Computed properties of Mo2IrRh (I4/mmm)

The starting structure is a calculated one from the Alexandria database (agm003187150).

How was it computed?
We optimised the atoms and lattice with plane-wave r2SCAN, keeping the symmetry. For comparison we relaxed it with the hybrid HSE06.

Computing times, on virtual CPUs of a shared AMD EPYC server
Method | k-points | One run
r2SCAN | 14×14×14 | 40 s on 1 CPU
r2SCAN+rVV10 | 14×14×14 | 24 s on 1 CPU
HSE06 | 11×11×11 | 27 s on 8 CPUs
One run is the wall time to compute the 4-atom cell from scratch, at fixed geometry with those k-points, plus any analysis of its bands, orbitals and charges, which differs between methods.

The plasma energy is the unscreened one, from the bands' slopes on the Fermi surface, which was sampled on a fine grid of its own, and not on the k-mesh. It is not the plasmon's energy, which is shifted by transitions between bands. Among metals that have been measured, Drude fits to optical data mostly come within 10% of such values for simple and noble metals. They are up to about 40% lower for transition metals and their compounds, and lower still for strongly correlated ones. The mean over directions is a root mean square. Spin-orbit coupling can matter with Ir: in tests on metals with 5d elements, it lowered the plasma energy by 5% typically and 17% at most. The resistivity is only the part that phonons cause in a perfect, ordered crystal, by the Boltzmann equation with harmonic phonons and no thermal expansion. In tests, half of 74 compounds measured 1.1 to 2 times r2SCAN's value, or 1.2 to 2.1 times PBEsol's, in part from their defects. A quarter measured more, carbides often several times as much, and a few about a third less than was computed. Spin-orbit coupling is left out, and can matter with Ir: in tests with Ta, W, Re, Ir and Pt, leaving it out put the resistivity 4 to 36% low. The mean over directions is the inverse of the mean conductivity, and is near a polycrystal's value. HSE06 tends to make a metal's bands too wide and its moments too large, so a GGA is often nearer to measurement.

Where are the atoms?
data_Mo2IrRh
_symmetry_space_group_name_H-M 'I4/mmm'
_symmetry_Int_Tables_number 139
_cell_length_a 3.878
_cell_length_b 3.878
_cell_length_c 7.774
_cell_angle_alpha 90
_cell_angle_beta 90
_cell_angle_gamma 90
loop_
_atom_site_label
_atom_site_fract_x
_atom_site_fract_y
_atom_site_fract_z
Mo1 0 0.5 0.25
Rh1 0 0 0
Ir1 0 0 0.5

What does the calculation predict?
Formation energy (eV/atom): r2SCAN gives −0.258, HSE06 gives −0.291
Volume per atom (Å³): r2SCAN gives 14.62, HSE06 gives 14.37
Resistivity from phonons at 300 K (mean over directions), in μΩ cm: r2SCAN gives 7.3
Drude plasma energy (mean over directions), in eV: r2SCAN gives 7.41

It has no band gap in r2SCAN. It has none in HSE06 either.

What is known of its stability?
At 0 K, r2SCAN finds no imaginary vibration in a supercell of 500 atoms.